Relaxed structures: Y2Ga2AlInN6

Biaxial strain was applied to Y2Ga2AlInN6 in the (001) plane. Positive strain is tensile. Indices refer to the conventional cell of the ordered crystal (P1). The atoms and the rest of the lattice relaxed, so that the only stress is the imposed one.

Y2Ga2AlInN6 (P1), relaxed in PBE:
24
Lattice="2.2557 -5.6133 0 -8.0501 0 0 -0.9141 2.8796 -7.4676" pbc="T T T"
N -3.81 2.651 -7.167
Ga -3.381 0.728 -6.901
N -7.319 2.534 -6.692
N -1.53 0.509 -6.347
Ga -5.918 -1.288 -6.214
In -1.136 -1.471 -5.624
N -4.587 0.01 -5.515
Y -5.823 1.874 -5.046
N -7.214 -1.646 -4.778
Y 1.051 -3.861 -4.512
N -2.497 -2.005 -3.992
Ga -3.72 -0.45 -3.791
N -7.362 1.144 -3.422
Al -6.964 -0.721 -3.156
N -2.786 1.124 -2.916
N -5.182 -0.951 -2.585
Ga -1.399 -2.704 -2.478
In -4.733 -2.929 -1.897
N -0.045 -1.423 -1.77
Y -1.319 0.44 -1.284
N -2.743 -3.087 -1.104
Y -2.529 -5.286 -0.791
N -6.095 -3.395 -0.236
Al -7.28 -1.88 -0.078

Y2Ga2AlInN6 (P1), -0.8% biaxial strain in the (001) plane, relaxed in PBE:
24
Lattice="2.2376 -5.5684 -0.0036 -7.9857 0 -0.0044 -0.9109 2.8502 -7.5171" pbc="T T T"
N -3.787 2.63 -7.215
Ga -3.362 0.715 -6.953
N -7.262 2.508 -6.741
N -1.521 0.503 -6.393
Ga -5.873 -1.285 -6.261
In -1.131 -1.468 -5.668
N -4.546 0.003 -5.552
Y -5.782 1.859 -5.088
N -7.156 -1.632 -4.812
Y 1.03 -3.843 -4.545
N -2.471 -1.997 -4.019
Ga -3.692 -0.449 -3.82
N -7.309 1.138 -3.45
Al -6.912 -0.719 -3.184
N -2.765 1.109 -2.933
N -5.14 -0.942 -2.61
Ga -1.389 -2.684 -2.498
In -4.699 -2.911 -1.921
N -0.037 -1.415 -1.779
Y -1.311 0.438 -1.293
N -2.721 -3.056 -1.114
Y -2.517 -5.251 -0.806
N -6.038 -3.371 -0.24
Al -7.221 -1.865 -0.082

Y2Ga2AlInN6 (P1), +0.8% biaxial strain in the (001) plane, relaxed in PBE:
24
Lattice="2.2737 -5.6582 0.0035 -8.1145 0 0.0065 -0.9155 2.9097 -7.4193" pbc="T T T"
N -3.83 2.672 -7.121
Ga -3.399 0.742 -6.85
N -7.373 2.561 -6.641
N -1.537 0.515 -6.302
Ga -5.961 -1.291 -6.166
In -1.139 -1.474 -5.58
N -4.626 0.018 -5.478
Y -5.865 1.889 -5.004
N -7.269 -1.659 -4.743
Y 1.073 -3.878 -4.479
N -2.521 -2.013 -3.965
Ga -3.746 -0.45 -3.762
N -7.415 1.149 -3.393
Al -7.015 -0.724 -3.127
N -0.532 -4.52 -2.896
N -5.222 -0.96 -2.56
Ga -1.41 -2.723 -2.458
In -4.766 -2.947 -1.871
N -0.051 -1.43 -1.761
Y -1.328 0.441 -1.274
N -2.765 -3.118 -1.094
Y -2.543 -5.322 -0.775
N -6.151 -3.419 -0.23
Al -7.339 -1.896 -0.071

Y2Ga2AlInN6 (P1), +1.6% biaxial strain in the (001) plane, relaxed in PBE:
24
Lattice="2.2918 -5.7031 0.0068 -8.1789 0 0.0148 -0.9152 2.9401 -7.3723" pbc="T T T"
N -3.849 2.693 -7.076
Ga -3.416 0.756 -6.799
N -7.426 2.587 -6.591
N -1.542 0.522 -6.258
Ga -6.004 -1.293 -6.118
In -1.142 -1.477 -5.536
N -4.663 0.027 -5.44
Y -5.906 1.903 -4.961
N -7.323 -1.672 -4.706
Y 1.095 -3.896 -4.446
N -2.544 -2.02 -3.939
Ga -3.772 -0.451 -3.733
N -7.467 1.155 -3.363
Al -7.066 -0.726 -3.096
N -0.533 -4.549 -2.876
N -5.262 -0.968 -2.533
Ga -1.419 -2.742 -2.438
In -4.8 -2.964 -1.845
N -0.057 -1.437 -1.752
Y -1.337 0.443 -1.264
N -2.786 -3.149 -1.084
Y -2.556 -5.358 -0.758
N -6.206 -3.442 -0.223
Al -7.398 -1.912 -0.063

Y2Ga2AlInN6 (P1), +1.6% biaxial strain in the (001) plane, other dimensions held, relaxed in PBE:
24
Lattice="2.2918 -5.7031 0 -8.1789 0 0 -0.9288 2.9257 -7.4676" pbc="T T T"
N -3.861 2.687 -7.174
Ga -3.43 0.74 -6.898
N -7.434 2.573 -6.691
N -1.554 0.513 -6.342
Ga -6.017 -1.304 -6.213
In -1.15 -1.493 -5.619
N -4.673 0.019 -5.518
Y -5.918 1.901 -5.039
N -7.329 -1.68 -4.779
Y 1.082 -3.915 -4.513
N -2.546 -2.033 -3.999
Ga -3.783 -0.457 -3.793
N -7.473 1.155 -3.424
Al -7.072 -0.734 -3.153
N -2.827 1.146 -2.924
N -5.266 -0.97 -2.578
Ga -1.426 -2.745 -2.478
In -4.803 -2.973 -1.889
N -0.058 -1.438 -1.773
Y -1.342 0.447 -1.285
N -2.786 -3.15 -1.103
Y -2.56 -5.369 -0.787
N -6.203 -3.447 -0.243
Al -7.4 -1.911 -0.08
